Relaxed structures: Nb2W3Mo2

Films of Nb2W3Mo2 were cut with (001) or (100) faces. Each has the bulk's composition, and bare surfaces. Indices refer to the conventional cell of the ordered crystal (C2/m). The in-plane lattice was held at the bulk's, and all atoms relaxed.

The (001) surface of Nb2W3Mo2 (C2/m), 14.0 Å film, relaxed in LDA (Quantum ESPRESSO):
14
Lattice="5.2322 0.0001 0 -0.9485 3.0043 0 0 0 26.007" pbc="T T F"
W 3.514 1.109 6.705
Mo 0.443 0.14 7.49
Nb 1.922 2.259 8.456
W 4.284 1.352 9.527
Nb 1.417 0.447 10.524
Mo 2.843 2.549 11.526
W -0.03 1.643 12.526
W 2.378 0.751 13.481
Mo 3.789 2.848 14.481
Nb 0.931 1.946 15.483
W 3.297 1.041 16.48
Nb 0.426 0.135 17.551
Mo 1.905 2.253 18.517
W 4.067 1.284 19.302
